Crystal record: NaCuS (P63/mmc)

NaCuS was built from AgCuS (Cmc21) by replacing Ag by Na.

How was it computed?
Structure relaxed by r2SCAN in the program VASP. Also run on that structure: the hybrid HSE06 (VASP). Relaxed separately: PBEsol (VASP) and the machine-learned potential PET-MAD-S 1.6.

Computing times, on virtual CPUs of a shared Intel Xeon server
Method | k-points | One run
r2SCAN (VASP) | 11×11×5 | 4.4 min on 4 CPUs
PBEsol (VASP) | 11×11×5 | 76 s on 1 CPU
r2SCAN+D4 (VASP) | 11×11×5 | 10 min on 2 CPUs
TASK (VASP) | 11×11×5 | 5.8 min on 2 CPUs
HSE06 (VASP) | 6×6×3 | 5.7 min on 16 CPUs
PET-MAD-S 1.6 | n/a | under 1 s on 1 CPU
One run is the wall time to compute the 6-atom cell from scratch, at fixed geometry with those k-points, plus any analysis of its bands, orbitals and charges, which differs between methods.

An atom moved by 0.9 Å as the cell relaxed, so its bonds may not be those that it was built with. The formation energy's elemental references include the S8 molecule.

Where are the atoms?
data_NaCuS
_symmetry_space_group_name_H-M 'P63/mmc'
_symmetry_Int_Tables_number 194
_cell_length_a 3.898
_cell_length_b 3.898
_cell_length_c 8.023
_cell_angle_alpha 90
_cell_angle_beta 90
_cell_angle_gamma 120
loop_
_atom_site_label
_atom_site_fract_x
_atom_site_fract_y
_atom_site_fract_z
S1 0.3333 0.6667 0.25
Cu1 0.6667 0.3333 0.25
Na1 0 0 0

What does the calculation predict?
Property | Method and value
Band gap (eV) | r2SCAN gives 0.80, HSE06 gives 1.56, PBEsol gives 0.32
Formation energy (eV/atom) | r2SCAN gives −0.813, PBEsol gives −0.678, PET-MAD-S 1.6 gives −0.838
Volume per atom (Å³) | r2SCAN gives 17.60, PBEsol gives 17.58, PET-MAD-S 1.6 gives 17.59
Bulk modulus (GPa) | PET-MAD-S 1.6 gives 52
Harmonic-mean electron mass (m_e) | r2SCAN gives 0.168, PBEsol gives 0.092
Harmonic-mean hole mass (m_e) | r2SCAN gives 0.30, PBEsol gives 0.17

In r2SCAN the gap is direct; the valence edge is mainly Cu d and S p; the conduction edge is mainly S s, Cu s and Cu d.

What is known of its stability?
At 0 K, PET-MAD-S 1.6 finds no imaginary vibration in a supercell of 24 atoms.